CsRbNiF5 (Imm2)

This crystal was modelled from Cs2NiCl5 (I4mm) by replacing 50% of the Cs by Rb in an ordered pattern, then replacing Cl by F.

How was it computed?
VASP relaxed the cell in HSE06, with PBE PAW potentials (F, Ni, Rb_sv, Cs_sv), a 520 eV cutoff, Gaussian smearing of 0.1 eV, 25% exact exchange screened at 0.2 1/Å, and energies, forces and stresses corrected to twice the k-points along each axis by r2SCAN's change. A copy was also relaxed with r2SCAN (VASP) and PBEsol (GPAW).

Computing times, on virtual CPUs of a shared Intel Xeon server
Method | k-points | One run
HSE06 (VASP) | 2×2×2 | not given
PBEsol (GPAW) | 7×7×7 | 3.1 min on 8 CPUs
r2SCAN (VASP) | 7×7×7 | not given
One run is the wall time to compute the 8-atom cell from scratch, at fixed geometry with those k-points, plus any analysis of its bands, orbitals and charges, which differs between methods. Semilocal runs correct the energies, forces and stresses of HSE06 (VASP) for a coarse k-mesh, and a single run's time leaves them out.

The HSE06 k-mesh is coarse, which can put its gap about 0.1 eV off. The spins were started parallel, and another order may lie lower.

Where are the atoms?
data_CsRbNiF5
_symmetry_space_group_name_H-M 'Imm2'
_symmetry_Int_Tables_number 44
_cell_length_a 6.232
_cell_length_b 6.435
_cell_length_c 8.392
_cell_angle_alpha 90
_cell_angle_beta 90
_cell_angle_gamma 90
loop_
_atom_site_label
_atom_site_fract_x
_atom_site_fract_y
_atom_site_fract_z
F1 0 0 0.0043
F2 0.2018 0.1966 0.2515
Ni1 0 0 0.2289
Rb1 0 0.5 0.489
Cs1 0.5 0 0.4988

What does the calculation predict?
Band gap (eV): HSE06 gives 3.77, r2SCAN gives 1.54, PBEsol gives 1.16
Formation energy (eV/atom): HSE06 gives −2.461, r2SCAN gives −2.522, PBEsol gives −2.225
Spin moment per atom (μB): HSE06 gives 0.12, r2SCAN gives 0.12, PBEsol gives 0.13
Volume per atom (Å³): HSE06 gives 21.03, r2SCAN gives 20.06, PBEsol gives 19.86

In HSE06 the valence edge is mainly F p and Ni d; the conduction edge is mainly Ni d and F p. PBEsol+DMFT in the program w2dynamics has no result, as its moments came out too far above those with which the cell was relaxed.